Relaxed structures: Ge2SSe

In Ge2SSe, every Ge atom was replaced by Cd, Sn or Pb. Each began in the structure of Ge2SSe, and the atoms and the lattice relaxed within its symmetry.

Sn2SSe (P4/mmm), held on the lattice of Ge2SSe, relaxed in PBEsol (VASP):
{"group": "P4/mmm", "cell": {"a": 3.859, "c": 5.456}, "sites": [["S", "1b", 0, 0, 0.5], ["Se", "1c", 0.5, 0.5, 0], ["Sn", "1a", 0, 0, 0], ["Sn", "1d", 0.5, 0.5, 0.5]]}
